Relaxed structures: Na2YbCdSb2

In Na2YbCdSb2, one Cd atom in 4 was replaced by Ga, Ag or In. All runs used one cell of 24 atoms, in which the atoms and the lattice relaxed.

Na2YbCdSb2 (Pmc21), relaxed in PBEsol (our DFT code) (doubtful):
{"group": "Pmc2_1", "cell": {"a": 4.611, "b": 9.129, "c": 7.621}, "sites": [["Cd", "2b", 0.5, 0.3133, 0.7091], ["Na", "2a", 0, 0.1695, 0.0003], ["Na", "2b", 0.5, 0.0778, 0.3139], ["Sb", "2a", 0, 0.1597, 0.5925], ["Sb", "2b", 0.5, 0.3832, 0.0892], ["Yb", "2a", 0, 0.4458, 0.3729]]}

Na2YbCdSb2 (Pmc21), relaxed in N12 (VASP):
{"group": "Pmc2_1", "cell": {"a": 4.635, "b": 9.075, "c": 7.597}, "sites": [["Cd", "2b", 0.5, 0.3192, 0.7046], ["Na", "2a", 0, 0.1711, 0.0012], ["Na", "2b", 0.5, 0.0762, 0.3166], ["Sb", "2a", 0, 0.1616, 0.5934], ["Sb", "2b", 0.5, 0.3774, 0.0899], ["Yb", "2a", 0, 0.4528, 0.3722]]}

Na2YbCdSb2 (Pmc21), relaxed in r2SCAN (VASP):
{"group": "Pmc2_1", "cell": {"a": 4.659, "b": 9.1, "c": 7.777}, "sites": [["Cd", "2b", 0.5, 0.3153, 0.709], ["Na", "2a", 0, 0.1703, 0.9983], ["Na", "2b", 0.5, 0.0797, 0.3173], ["Sb", "2a", 0, 0.1587, 0.5972], ["Sb", "2b", 0.5, 0.38, 0.0859], ["Yb", "2a", 0, 0.4452, 0.3702]]}

Na2YbCdSb2 (Pmc21), relaxed in PBEsol0 (our DFT code):
{"group": "Pmc2_1", "cell": {"a": 4.625, "b": 9.071, "c": 7.747}, "sites": [["Cd", "2b", 0.5, 0.3136, 0.7088], ["Na", "2a", 0, 0.169, 0.9989], ["Na", "2b", 0.5, 0.0819, 0.3176], ["Sb", "2a", 0, 0.1581, 0.5996], ["Sb", "2b", 0.5, 0.3817, 0.0834], ["Yb", "2a", 0, 0.4429, 0.3697]]}

Na2YbCdSb2 (Pmc21), relaxed in HSE06 (our DFT code):
{"group": "Pmc2_1", "cell": {"a": 4.679, "b": 9.168, "c": 7.854}, "sites": [["Cd", "2b", 0.5, 0.3119, 0.7091], ["Na", "2a", 0, 0.1698, 0.9974], ["Na", "2b", 0.5, 0.0833, 0.3173], ["Sb", "2a", 0, 0.1561, 0.5997], ["Sb", "2b", 0.5, 0.3817, 0.0837], ["Yb", "2a", 0, 0.4415, 0.3706]]}

Ga substituting for Cd in Na2YbCdSb2 (Pmc21), 1 in 4, relaxed in PBEsol (our DFT code):
24
Lattice="-4.6402 -0.0388 -7.5281 4.6402 -0.0388 -7.5281 0 -9.1072 -0.052" pbc="T T T"
Yb 0.004 -4.224 -14.076
Sb 0.09 -7.603 -12.072
Na -0.006 -1.543 -11.352
Yb 0 -5.039 -10.317
Na -2.32 -8.479 -9.995
Na 2.32 -8.513 -9.94
Cd -2.32 -2.943 -9.077
Cd 2.32 -2.938 -9.079
Sb -2.32 -5.743 -8.201
Sb 2.32 -5.728 -8.229
Sb 0.001 -1.56 -8.225
Na 0.012 -7.665 -7.628
Yb -0.004 -4.185 -6.548
Na -2.32 -0.703 -6.17
Na 2.32 -0.744 -6.173
Cd 2.32 -6.268 -5.323
Ga -2.32 -6.147 -5.313
Sb -0.09 -7.564 -4.544
Sb 2.32 -3.464 -4.45
Sb -2.32 -3.449 -4.464
Na 0.006 -1.504 -3.824
Yb 0 -5 -2.789
Sb -0.001 -1.521 -0.697
Na -0.012 -7.626 -0.1

Ga substituting for Cd in Na2YbCdSb2 (Pmc21), 1 in 4, relaxed in N12 (VASP):
24
Lattice="-4.6868 -0.0369 -7.4403 4.6868 -0.0369 -7.4403 0 -9.0615 -0.0492" pbc="T T T"
Yb -0.017 -4.276 -13.895
Sb 0.123 -7.509 -11.938
Na 0 -1.536 -11.269
Yb 0.002 -4.927 -10.172
Na -2.343 -8.492 -9.918
Na 2.343 -8.528 -9.843
Cd -2.343 -2.994 -8.897
Cd 2.343 -2.991 -8.917
Sb -2.343 -5.769 -8.054
Sb 2.343 -5.762 -8.132
Sb 0.005 -1.579 -8.142
Na 0.021 -7.621 -7.582
Yb 0.017 -4.239 -6.455
Na 2.343 -0.697 -6.126
Na -2.343 -0.642 -6.139
Cd 2.343 -6.18 -5.194
Ga -2.343 -6.045 -5.201
Sb -0.123 -7.472 -4.498
Sb -2.343 -3.397 -4.433
Sb 2.343 -3.389 -4.385
Na 0 -1.499 -3.829
Yb -0.002 -4.89 -2.732
Sb -0.005 -1.542 -0.702
Na -0.021 -7.584 -0.141

Ga substituting for Cd in Na2YbCdSb2 (Pmc21), 1 in 4, relaxed in r2SCAN (VASP):
24
Lattice="-4.6831 -0.0259 -7.7331 4.6831 -0.0259 -7.7331 0 -9.0618 -0.038" pbc="T T T"
Yb 0.002 -4.156 -14.436
Sb 0.07 -7.573 -12.424
Na -0.006 -1.526 -11.621
Yb -0.004 -5.015 -10.577
Na -2.342 -8.39 -10.274
Na 2.342 -8.398 -10.229
Cd -2.342 -2.912 -9.342
Cd 2.342 -2.896 -9.346
Sb -0.003 -1.513 -8.486
Sb -2.342 -5.698 -8.391
Sb 2.342 -5.684 -8.424
Na 0.009 -7.601 -7.784
Yb -0.002 -4.13 -6.703
Na 2.342 -0.772 -6.344
Na -2.342 -0.745 -6.333
Cd 2.342 -6.212 -5.487
Ga -2.342 -6.141 -5.477
Sb -0.07 -7.547 -4.691
Sb -2.342 -3.434 -4.548
Sb 2.342 -3.425 -4.538
Na 0.006 -1.5 -3.888
Yb 0.004 -4.989 -2.844
Sb 0.003 -1.488 -0.753
Na -0.009 -7.575 -0.051

Ga substituting for Cd in Na2YbCdSb2 (Pmc21), 1 in 4, relaxed in HSE06 (our DFT code):
24
Lattice="-4.7033 -0.0245 -7.8147 4.7033 -0.0245 -7.8147 0 -9.1523 -0.0364" pbc="T T T"
Yb 0.002 -4.148 -14.598
Sb 0.063 -7.678 -12.579
Na -0.006 -1.547 -11.732
Yb -0.006 -5.107 -10.699
Na -2.352 -8.448 -10.359
Na 2.352 -8.456 -10.337
Cd 2.352 -2.886 -9.45
Cd -2.352 -2.898 -9.44
Sb 0 -1.497 -8.592
Sb -2.352 -5.721 -8.462
Sb 2.352 -5.713 -8.495
Na 0.007 -7.659 -7.857
Yb -0.002 -4.123 -6.783
Na -2.352 -0.776 -6.405
Na 2.352 -0.808 -6.403
Cd 2.352 -6.317 -5.552
Ga -2.352 -6.242 -5.525
Sb -0.063 -7.653 -4.764
Sb -2.352 -3.49 -4.576
Sb 2.352 -3.496 -4.565
Na 0.006 -1.523 -3.917
Yb 0.006 -5.083 -2.885
Sb 0 -1.473 -0.777
Na -0.007 -7.634 -0.042

Ag substituting for Cd in Na2YbCdSb2 (Pmc21), 1 in 4, spin-polarized, relaxed in PBEsol (our DFT code):
24
Lattice="-4.5606 -0.0061 -7.6376 4.5606 -0.0061 -7.6376 0 -9.0848 -0.0081" pbc="T T T"
Yb 0.03 -4.12 -14.277
Sb 0.069 -7.617 -12.202
Na 0.002 -1.523 -11.447
Yb 0.026 -5.058 -10.504
Na -2.28 -8.338 -10.118
Na 2.28 -8.371 -10.036
Cd -2.28 -2.88 -9.26
Cd 2.28 -2.866 -9.243
Sb -2.28 -5.613 -8.339
Sb 2.28 -5.628 -8.298
Sb -0.009 -1.487 -8.325
Na -4.516 -7.572 -7.633
Na -0.045 -7.572 -7.633
Yb -0.03 -4.114 -6.639
Na 2.28 -0.687 -6.196
Na -2.28 -0.642 -6.161
Ag -2.28 -6.154 -5.495
Cd 2.28 -6.286 -5.39
Sb -0.069 -7.611 -4.564
Sb -2.28 -3.482 -4.497
Sb 2.28 -3.491 -4.52
Na -0.002 -1.517 -3.81
Yb -0.026 -5.052 -2.866
Sb 0.009 -1.48 -0.687

Ag substituting for Cd in Na2YbCdSb2 (Pmc21), 1 in 4, spin-polarized, relaxed in N12 (VASP):
24
Lattice="-4.574 -0.0067 -7.6217 4.574 -0.0067 -7.6217 0 -9.065 -0.0087" pbc="T T T"
Yb 0.034 -4.169 -14.242
Sb 0.063 -7.586 -12.194
Na 0 -1.527 -11.431
Yb 0.024 -4.983 -10.473
Na -2.287 -8.35 -10.104
Na 2.287 -8.384 -10.029
Cd -2.287 -2.945 -9.206
Cd 2.287 -2.928 -9.189
Sb -2.287 -5.665 -8.319
Sb 2.287 -5.673 -8.283
Sb -0.009 -1.499 -8.327
Na -4.541 -7.552 -7.63
Na -0.033 -7.552 -7.63
Yb -0.034 -4.162 -6.621
Na 2.287 -0.656 -6.2
Na -2.287 -0.639 -6.177
Ag -2.287 -6.072 -5.427
Cd 2.287 -6.186 -5.347
Sb -0.063 -7.579 -4.572
Sb -2.287 -3.415 -4.493
Sb 2.287 -3.424 -4.518
Na 0 -1.52 -3.809
Yb -0.024 -4.977 -2.852
Sb 0.009 -1.492 -0.705

Ag substituting for Cd in Na2YbCdSb2 (Pmc21), 1 in 4, spin-polarized, relaxed in r2SCAN (VASP):
24
Lattice="-4.5998 -0.0053 -7.8013 4.5998 -0.0053 -7.8013 0 -9.0877 -0.0072" pbc="T T T"
Yb 0.041 -4.118 -14.56
Sb 0.062 -7.624 -12.505
Na -0.012 -1.508 -11.669
Yb 0.03 -5.054 -10.704
Na 2.3 -8.367 -10.279
Na -2.3 -8.314 -10.347
Cd -2.3 -2.927 -9.452
Cd 2.3 -2.899 -9.434
Sb -0.012 -1.48 -8.552
Sb -2.3 -5.658 -8.49
Sb 2.3 -5.667 -8.451
Na -4.561 -7.59 -7.778
Na -0.038 -7.59 -7.778
Yb -0.041 -4.112 -6.758
Na 2.3 -0.727 -6.376
Na -2.3 -0.66 -6.328
Ag -2.3 -6.102 -5.596
Cd 2.3 -6.24 -5.519
Sb -0.062 -7.619 -4.704
Sb 2.3 -3.461 -4.588
Sb -2.3 -3.432 -4.559
Na 0.012 -1.503 -3.868
Yb -0.03 -5.049 -2.903
Sb 0.012 -1.475 -0.751

In substituting for Cd in Na2YbCdSb2 (Pmc21), 1 in 4, relaxed in PBEsol (our DFT code) (doubtful):
24
Lattice="-4.6417 0.0152 -7.5406 4.6417 0.0152 -7.5406 0 -9.2139 0.0143" pbc="T T T"
Yb -0.015 -4.093 -14.123
Sb -0.062 -7.701 -11.991
Na -0.02 -1.509 -11.329
Yb -0.007 -5.045 -10.343
Na -2.321 -8.562 -9.851
Na 2.321 -8.539 -9.927
Cd -2.321 -2.905 -9.065
Cd 2.321 -2.889 -9.093
Sb -2.321 -5.724 -8.208
Sb 2.321 -5.701 -8.25
Sb 0.002 -1.492 -8.222
Na 0.029 -7.665 -7.571
Na 4.613 -7.665 -7.571
Yb 0.015 -4.108 -6.582
Na -2.321 -0.684 -6.155
Na 2.321 -0.7 -6.14
Cd 2.321 -6.248 -5.343
In -2.321 -6.282 -5.233
Sb 0.062 -7.716 -4.451
Sb -2.321 -3.415 -4.455
Sb 2.321 -3.48 -4.439
Na 0.02 -1.524 -3.788
Yb 0.007 -5.06 -2.802
Sb -0.002 -1.507 -0.681

In substituting for Cd in Na2YbCdSb2 (Pmc21), 1 in 4, relaxed in N12 (VASP):
24
Lattice="-4.6861 0.0134 -7.4779 4.6861 0.0134 -7.4779 0 -9.1583 0.0121" pbc="T T T"
Yb -0.028 -4.157 -13.992
Sb -0.035 -7.604 -11.901
Na -0.01 -1.497 -11.266
Yb -0.003 -4.924 -10.236
Na 2.343 -8.535 -9.867
Na -2.343 -8.576 -9.812
Cd 2.343 -2.943 -8.966
Cd -2.343 -2.955 -8.93
Sb 2.343 -5.736 -8.184
Sb 0.003 -1.522 -8.157
Sb -2.343 -5.76 -8.137
Na 0.029 -7.623 -7.541
Yb 0.028 -4.17 -6.514
Na 2.343 -0.657 -6.116
Na -2.343 -0.625 -6.135
In -2.343 -6.178 -5.157
Cd 2.343 -6.156 -5.243
Sb 0.035 -7.617 -4.423
Sb -2.343 -3.352 -4.432
Sb 2.343 -3.394 -4.398
Na 0.01 -1.511 -3.789
Yb 0.003 -4.937 -2.758
Sb -0.003 -1.535 -0.68
Na -0.029 -7.637 -0.064

In substituting for Cd in Na2YbCdSb2 (Pmc21), 1 in 4, relaxed in r2SCAN (VASP):
24
Lattice="-4.6868 0.0228 -7.7279 4.6868 0.0228 -7.7279 0 -9.1835 0.024" pbc="T T T"
Yb -0.02 -4.05 -14.447
Sb -0.067 -7.69 -12.334
Na -0.021 -1.5 -11.558
Yb -0.011 -5.036 -10.58
Na 2.343 -8.432 -10.221
Na -2.343 -8.48 -10.134
Cd -2.343 -2.886 -9.297
Cd 2.343 -2.868 -9.327
Sb 0.001 -1.466 -8.452
Sb -2.343 -5.704 -8.378
Sb 2.343 -5.683 -8.422
Na 0.03 -7.627 -7.736
Na 4.657 -7.627 -7.736
Yb 0.02 -4.073 -6.719
Na -2.343 -0.724 -6.317
Na 2.343 -0.723 -6.293
Cd 2.343 -6.211 -5.482
In -2.343 -6.264 -5.376
Sb 0.067 -7.713 -4.606
Sb -2.343 -3.393 -4.528
Sb 2.343 -3.449 -4.514
Na 0.021 -1.523 -3.83
Yb 0.011 -5.059 -2.852
Sb -0.001 -1.489 -0.724

In substituting for Cd in Na2YbCdSb2 (Pmc21), 1 in 4, relaxed in HSE06 (our DFT code):
24
Lattice="-4.705 0.0177 -7.8203 4.705 0.0177 -7.8203 0 -9.2648 0.0179" pbc="T T T"
Yb -0.014 -4.057 -14.627
Sb -0.063 -7.792 -12.504
Na -0.027 -1.528 -11.705
Yb -0.009 -5.13 -10.715
Na -2.352 -8.522 -10.252
Na 2.352 -8.52 -10.314
Cd -2.352 -2.869 -9.426
Cd 2.352 -2.858 -9.443
Sb 0.001 -1.453 -8.578
Sb -2.352 -5.722 -8.465
Sb 2.352 -5.715 -8.503
Na 0.029 -7.693 -7.817
Na 4.676 -7.693 -7.817
Yb 0.014 -4.075 -6.807
Na -2.352 -0.756 -6.395
Na 2.352 -0.754 -6.363
Cd 2.352 -6.312 -5.556
In -2.352 -6.357 -5.462
Sb 0.063 -7.81 -4.683
Sb -2.352 -3.462 -4.561
Sb 2.352 -3.521 -4.556
Na 0.027 -1.545 -3.885
Yb 0.009 -5.148 -2.894
Sb -0.001 -1.471 -0.758
